Relaxed structures: KLaTi2O6

Films of KLaTi2O6 with (100) faces were cut to different thicknesses. Each has the bulk's composition, and bare surfaces. The in-plane lattice was held at the bulk's, and all atoms relaxed.

The (100) surface of KLaTi2O6 (I-42m), 5.5 Å film, relaxed in PBEsol (Quantum ESPRESSO):
20
Lattice="7.8454 0 0 0 5.4644 0 0 0 18.0723" pbc="T T F"
O 6.028 1.298 6.739
O 1.817 4.166 6.739
K 3.923 2.732 6.923
La 0 2.732 7.407
O 0 0 8.085
Ti 5.905 0.172 8.097
Ti 1.94 5.292 8.097
O 3.923 0 8.267
O 1.955 1.755 8.279
O 5.89 3.71 8.279
O 5.878 0.977 9.793
O 0 2.732 9.806
O 1.968 4.487 9.793
Ti 1.983 2.56 9.975
O 3.923 2.732 9.987
Ti 5.863 2.904 9.975
La 3.923 0 10.665
K 0 0 11.149
O 2.105 1.434 11.333
O 5.74 4.031 11.333
